Relaxed structures: AlBNP

A uniaxial stress strained AlBNP along [001]. Positive strain is tensile. Indices refer to the conventional cell of the ordered crystal (Cm). The atoms and the rest of the lattice relaxed, so that the only stress is the imposed one.

AlBNP (Cm), relaxed in r2SCAN (VASP):
{"group": "Cm", "cell": {"a": 12.214, "b": 3.152, "c": 5.074, "beta": 100.14}, "sites": [["Al", "2a", 0.2941, 0.5, 0.0097], ["Al", "2a", 0.4378, 0, 0.4649], ["B", "2a", 0.0975, 0, 0.9183], ["B", "2a", 0.1223, 0.5, 0.4884], ["N", "2a", 0.1503, 0.5, 0.8035], ["N", "2a", 0.2991, 0, 0.2227], ["P", "2a", 0.1588, 0, 0.3036], ["P", "2a", 0.4401, 0.5, 0.7887]]}

AlBNP (Cm), relaxed in revPBE (SIESTA):
{"group": "Cm", "cell": {"a": 12.44, "b": 3.122, "c": 5.143, "beta": 100.29}, "sites": [["Al", "2a", 0.2946, 0.5, 0.0092], ["Al", "2a", 0.4398, 0, 0.4536], ["B", "2a", 0.0985, 0, 0.9179], ["B", "2a", 0.1217, 0.5, 0.4928], ["N", "2a", 0.1491, 0.5, 0.8054], ["N", "2a", 0.2986, 0, 0.2244], ["P", "2a", 0.1569, 0, 0.3053], ["P", "2a", 0.4407, 0.5, 0.7914]]}

AlBNP (Cm), -0.5% uniaxial strain along [001], relaxed in r2SCAN (VASP):
{"group": "Cm", "cell": {"a": 12.229, "b": 3.156, "c": 5.049, "beta": 100.06}, "sites": [["Al", "2a", 0.2939, 0.5, 0.0095], ["Al", "2a", 0.4379, 0, 0.4643], ["B", "2a", 0.0975, 0, 0.9186], ["B", "2a", 0.1222, 0.5, 0.4881], ["N", "2a", 0.1502, 0.5, 0.8038], ["N", "2a", 0.299, 0, 0.2228], ["P", "2a", 0.1589, 0, 0.3039], ["P", "2a", 0.4403, 0.5, 0.7891]]}

AlBNP (Cm), -0.5% uniaxial strain along [001], relaxed in PBEsol (VASP):
{"group": "Cm", "cell": {"a": 12.365, "b": 3.071, "c": 5.045, "beta": 100.12}, "sites": [["Al", "2a", 0.2937, 0.5, 0.0085], ["Al", "2a", 0.4399, 0, 0.4457], ["B", "2a", 0.0992, 0, 0.9179], ["B", "2a", 0.1224, 0.5, 0.4931], ["N", "2a", 0.1482, 0.5, 0.8065], ["N", "2a", 0.2969, 0, 0.2269], ["P", "2a", 0.1579, 0, 0.3058], ["P", "2a", 0.4418, 0.5, 0.7955]]}

AlBNP (Cm), -0.5% uniaxial strain along [001], relaxed in revPBE (SIESTA):
{"group": "Cm", "cell": {"a": 12.455, "b": 3.126, "c": 5.117, "beta": 100.21}, "sites": [["Al", "2a", 0.2944, 0.5, 0.0088], ["Al", "2a", 0.4399, 0, 0.453], ["B", "2a", 0.0986, 0, 0.9181], ["B", "2a", 0.1216, 0.5, 0.4925], ["N", "2a", 0.149, 0.5, 0.8057], ["N", "2a", 0.2984, 0, 0.2245], ["P", "2a", 0.157, 0, 0.3056], ["P", "2a", 0.441, 0.5, 0.7918]]}

AlBNP (Cm), +0.5% uniaxial strain along [001], relaxed in r2SCAN (VASP):
{"group": "Cm", "cell": {"a": 12.2, "b": 3.149, "c": 5.1, "beta": 100.24}, "sites": [["Al", "2a", 0.2942, 0.5, 0.01], ["Al", "2a", 0.4377, 0, 0.4658], ["B", "2a", 0.0975, 0, 0.918], ["B", "2a", 0.1224, 0.5, 0.4886], ["N", "2a", 0.1504, 0.5, 0.8031], ["N", "2a", 0.2993, 0, 0.2227], ["P", "2a", 0.1588, 0, 0.3034], ["P", "2a", 0.4398, 0.5, 0.7883]]}

AlBNP (Cm), +0.5% uniaxial strain along [001], relaxed in PBEsol (VASP):
{"group": "Cm", "cell": {"a": 12.327, "b": 3.066, "c": 5.096, "beta": 100.3}, "sites": [["Al", "2a", 0.2941, 0.5, 0.0091], ["Al", "2a", 0.4398, 0, 0.4479], ["B", "2a", 0.0991, 0, 0.9174], ["B", "2a", 0.1226, 0.5, 0.4937], ["N", "2a", 0.1484, 0.5, 0.8058], ["N", "2a", 0.2972, 0, 0.2265], ["P", "2a", 0.1577, 0, 0.3054], ["P", "2a", 0.4411, 0.5, 0.7942]]}

AlBNP (Cm), +0.5% uniaxial strain along [001], relaxed in revPBE (SIESTA):
{"group": "Cm", "cell": {"a": 12.425, "b": 3.119, "c": 5.168, "beta": 100.38}, "sites": [["Al", "2a", 0.2948, 0.5, 0.0095], ["Al", "2a", 0.4398, 0, 0.4544], ["B", "2a", 0.0985, 0, 0.9177], ["B", "2a", 0.1218, 0.5, 0.4931], ["N", "2a", 0.1492, 0.5, 0.8051], ["N", "2a", 0.2987, 0, 0.2242], ["P", "2a", 0.1568, 0, 0.3051], ["P", "2a", 0.4404, 0.5, 0.7909]]}

AlBNP (Cm), +1% uniaxial strain along [001], relaxed in r2SCAN (VASP):
{"group": "Cm", "cell": {"a": 12.186, "b": 3.144, "c": 5.125, "beta": 100.34}, "sites": [["Al", "2a", 0.2944, 0.5, 0.0103], ["Al", "2a", 0.4377, 0, 0.4663], ["B", "2a", 0.0975, 0, 0.9178], ["B", "2a", 0.1225, 0.5, 0.4889], ["N", "2a", 0.1505, 0.5, 0.8029], ["N", "2a", 0.2995, 0, 0.2227], ["P", "2a", 0.1587, 0, 0.3032], ["P", "2a", 0.4395, 0.5, 0.788]]}

AlBNP (Cm), +1% uniaxial strain along [001], relaxed in PBEsol (VASP):
{"group": "Cm", "cell": {"a": 12.309, "b": 3.065, "c": 5.121, "beta": 100.39}, "sites": [["Al", "2a", 0.2942, 0.5, 0.0095], ["Al", "2a", 0.4397, 0, 0.4492], ["B", "2a", 0.0991, 0, 0.9171], ["B", "2a", 0.1227, 0.5, 0.494], ["N", "2a", 0.1485, 0.5, 0.8054], ["N", "2a", 0.2974, 0, 0.2263], ["P", "2a", 0.1576, 0, 0.3051], ["P", "2a", 0.4408, 0.5, 0.7936]]}

AlBNP (Cm), +1% uniaxial strain along [001], relaxed in revPBE (SIESTA):
{"group": "Cm", "cell": {"a": 12.409, "b": 3.116, "c": 5.194, "beta": 100.46}, "sites": [["Al", "2a", 0.2949, 0.5, 0.0098], ["Al", "2a", 0.4397, 0, 0.4552], ["B", "2a", 0.0985, 0, 0.9174], ["B", "2a", 0.1219, 0.5, 0.4934], ["N", "2a", 0.1493, 0.5, 0.8048], ["N", "2a", 0.2989, 0, 0.2241], ["P", "2a", 0.1566, 0, 0.3049], ["P", "2a", 0.4401, 0.5, 0.7904]]}

AlBNP (Cm), +1% uniaxial strain along [001], other dimensions held, relaxed in r2SCAN (VASP):
{"group": "Cm", "cell": {"a": 12.218, "b": 3.153, "c": 5.125, "beta": 100.25}, "sites": [["Al", "2a", 0.2943, 0.5, 0.01], ["Al", "2a", 0.4375, 0, 0.4667], ["B", "2a", 0.0975, 0, 0.9179], ["B", "2a", 0.1224, 0.5, 0.4888], ["N", "2a", 0.1506, 0.5, 0.8028], ["N", "2a", 0.2994, 0, 0.2225], ["P", "2a", 0.1587, 0, 0.3031], ["P", "2a", 0.4397, 0.5, 0.7881]]}

AlBNP (Cm), +1% uniaxial strain along [001], other dimensions held, relaxed in PBEsol (VASP):
{"group": "Cm", "cell": {"a": 12.35, "b": 3.069, "c": 5.121, "beta": 100.31}, "sites": [["Al", "2a", 0.2941, 0.5, 0.0093], ["Al", "2a", 0.4395, 0, 0.449], ["B", "2a", 0.0991, 0, 0.9171], ["B", "2a", 0.1226, 0.5, 0.4939], ["N", "2a", 0.1486, 0.5, 0.8053], ["N", "2a", 0.2973, 0, 0.2262], ["P", "2a", 0.1576, 0, 0.3051], ["P", "2a", 0.4412, 0.5, 0.7941]]}

AlBNP (Cm), +1% uniaxial strain along [001], other dimensions held, relaxed in revPBE (SIESTA):
{"group": "Cm", "cell": {"a": 12.445, "b": 3.122, "c": 5.194, "beta": 100.4}, "sites": [["Al", "2a", 0.2948, 0.5, 0.0096], ["Al", "2a", 0.4396, 0, 0.4554], ["B", "2a", 0.0985, 0, 0.9175], ["B", "2a", 0.1218, 0.5, 0.4932], ["N", "2a", 0.1494, 0.5, 0.8046], ["N", "2a", 0.2988, 0, 0.224], ["P", "2a", 0.1567, 0, 0.3049], ["P", "2a", 0.4404, 0.5, 0.7907]]}
